Relaxed structures: Nb5Te4

In Nb5Te4, one Nb atom in 15 (12-fold site) was replaced by Ge, Rh or La. All runs used one cell of 27 atoms, in which the atoms and the lattice relaxed.

Ge substituting for Nb (12-fold site) in Nb5Te4 (I4/m), 1 in 15, relaxed in r2SCAN (doubtful: the cells may differ in a second way, such as a distortion that only some of them made, so their differences needn't come from the stated change):
{"group": "I4/m", "cell": {"a": 10.478, "c": 11.776}, "sites": [["Ge", "2a", 0, 0, 0], ["Nb", "4e", 0, 0, 0.3128], ["Nb", "8h", 0.0854, 0.8379, 0.5], ["Nb", "16i", 0.0979, 0.8312, 0.1419], ["Te", "8h", 0.0796, 0.3072, 0], ["Te", "16i", 0.0758, 0.2672, 0.3231]]}

Ge substituting for Nb (12-fold site) in Nb5Te4 (I4/m), 1 in 15, relaxed in PBEsol:
{"group": "I4/m", "cell": {"a": 10.182, "c": 11.418}, "sites": [["Ge", "2a", 0, 0, 0], ["Nb", "4e", 0, 0, 0.317], ["Nb", "8h", 0.1013, 0.8323, 0.5], ["Nb", "16i", 0.1136, 0.8256, 0.1396], ["Te", "8h", 0.0642, 0.3189, 0], ["Te", "16i", 0.0663, 0.2743, 0.323]]}

Ge substituting for Nb (12-fold site) in Nb5Te4 (I4/m), 1 in 15, relaxed in HSE06 (doubtful: the cells may differ in a second way, such as a distortion that only some of them made, so their differences needn't come from the stated change):
{"group": "I4/m", "cell": {"a": 10.402, "c": 11.721}, "sites": [["Ge", "2a", 0, 0, 0], ["Nb", "4e", 0, 0, 0.3114], ["Nb", "8h", 0.0856, 0.8385, 0.5], ["Nb", "16i", 0.0979, 0.8311, 0.1419], ["Te", "8h", 0.0791, 0.308, 0], ["Te", "16i", 0.0748, 0.2672, 0.3228]]}

Rh substituting for Nb (12-fold site) in Nb5Te4 (I4/m), 1 in 15, relaxed in r2SCAN (doubtful: the cells may differ in a second way, such as a distortion that only some of them made, so their differences needn't come from the stated change):
27
Lattice="-5.159 -5.2308 -6.0305 -5.1119 5.184 6.0305 5.159 5.2308 -6.0305" pbc="T T T"
Nb -0.009 0.053 -8.102
Te -0.703 2.882 -8.13
Te -2.869 -0.699 -8.002
Nb -1.672 1.07 -6.015
Nb 0.971 1.787 -6.015
Te -4.47 2.187 -6.015
Te 2.238 4.425 -6.015
Nb -4.176 -3.557 -4.36
Nb -3.433 4.183 -4.133
Nb 3.465 6.203 -4.14
Te -2.869 -0.699 -4.028
Nb -0.009 0.053 -3.928
Te -0.703 2.882 -3.9
Nb -6.149 3.397 -3.896
Te -2.327 6.017 -2.13
Te -4.307 2.398 -1.982
Nb -8.592 -1.048 -1.866
Nb -1.694 0.972 -1.859
Nb 0.983 1.674 -1.639
Te -7.184 0.688 0.016
Te -0.854 3.036 0.016
Nb -6.111 3.429 0.016
Nb -3.425 4.375 0.016
Rh -0.182 9.991 0.016
Te -4.307 2.398 2.013
Te -2.327 6.017 2.161
Nb -6.149 3.397 3.927

Rh substituting for Nb (12-fold site) in Nb5Te4 (I4/m), 1 in 15, relaxed in PBEsol:
27
Lattice="-5.0242 -5.1229 -5.8507 -4.9863 5.0849 5.8507 5.0242 5.1229 -5.8507" pbc="T T T"
Te -0.621 2.878 -7.878
Nb -0.024 0.047 -7.81
Te -2.902 -0.622 -7.745
Nb -1.739 1.178 -5.836
Nb 1.049 1.777 -5.836
Te -4.467 2.132 -5.836
Te 2.149 4.388 -5.836
Nb -3.937 -3.426 -4.227
Nb -3.306 4.02 -3.99
Nb 3.347 6.171 -3.992
Te -2.902 -0.622 -3.926
Nb -0.024 0.047 -3.861
Te -0.621 2.878 -3.793
Nb -6.092 3.297 -3.747
Te -2.208 5.827 -2.061
Te -4.263 2.277 -1.901
Nb -8.33 -1.103 -1.831
Nb -1.677 1.049 -1.828
Nb 1.087 1.697 -1.594
Te -6.898 0.553 0.015
Te -0.727 3.053 0.015
Nb -6.119 3.275 0.015
Nb -3.272 4.182 0.015
Rh -0.163 9.865 0.015
Te -4.263 2.277 1.931
Te -2.208 5.827 2.091
Nb -6.092 3.297 3.777

Rh substituting for Nb (12-fold site) in Nb5Te4 (I4/m), 1 in 15, relaxed in HSE06 (doubtful: the cells may differ in a second way, such as a distortion that only some of them made, so their differences needn't come from the stated change):
27
Lattice="-5.1114 -5.2083 -5.9904 -5.057 5.1542 5.9904 5.1114 5.2083 -5.9904" pbc="T T T"
Te -0.675 2.871 -8.086
Nb -0.011 0.053 -8.042
Te -2.856 -0.676 -7.942
Nb -1.651 1.084 -5.975
Nb 0.969 1.784 -5.975
Te -4.447 2.176 -5.975
Te 2.216 4.411 -5.975
Nb -4.124 -3.546 -4.34
Nb -3.393 4.154 -4.1
Nb 3.433 6.171 -4.111
Te -2.856 -0.676 -4.008
Nb -0.011 0.053 -3.908
Te -0.675 2.871 -3.863
Nb -6.096 3.375 -3.856
Te -2.291 5.978 -2.121
Te -4.266 2.386 -1.961
Nb -8.504 -1.054 -1.86
Nb -1.678 0.962 -1.848
Nb 0.988 1.662 -1.619
Te -7.09 0.652 0.016
Te -0.846 3.009 0.016
Nb -6.067 3.394 0.016
Nb -3.386 4.362 0.016
Rh -0.174 9.93 0.016
Te -4.266 2.386 1.993
Te -2.291 5.978 2.152
Nb -6.096 3.375 3.888

La substituting for Nb (12-fold site) in Nb5Te4 (I4/m), 1 in 15, relaxed in r2SCAN:
{"group": "I4/m", "cell": {"a": 10.539, "c": 11.018}, "sites": [["La", "2a", 0, 0, 0], ["Nb", "4e", 0, 0, 0.3355], ["Nb", "8h", 0.1203, 0.8154, 0.5], ["Nb", "16i", 0.1298, 0.805, 0.1716], ["Te", "8h", 0.0614, 0.2906, 0], ["Te", "16i", 0.0579, 0.2831, 0.3331]]}

La substituting for Nb (12-fold site) in Nb5Te4 (I4/m), 1 in 15, relaxed in PBEsol:
{"group": "I4/m", "cell": {"a": 10.413, "c": 10.819}, "sites": [["La", "2a", 0, 0, 0], ["Nb", "4e", 0, 0, 0.3361], ["Nb", "8h", 0.1234, 0.813, 0.5], ["Nb", "16i", 0.1305, 0.8052, 0.1688], ["Te", "8h", 0.0578, 0.2945, 0], ["Te", "16i", 0.0558, 0.2842, 0.3329]]}

La substituting for Nb (12-fold site) in Nb5Te4 (I4/m), 1 in 15, relaxed in HSE06:
{"group": "I4/m", "cell": {"a": 10.487, "c": 10.845}, "sites": [["La", "2a", 0, 0, 0], ["Nb", "4e", 0, 0, 0.3372], ["Nb", "8h", 0.1227, 0.812, 0.5], ["Nb", "16i", 0.1319, 0.8024, 0.1717], ["Te", "8h", 0.0593, 0.29, 0], ["Te", "16i", 0.0562, 0.2832, 0.3329]]}
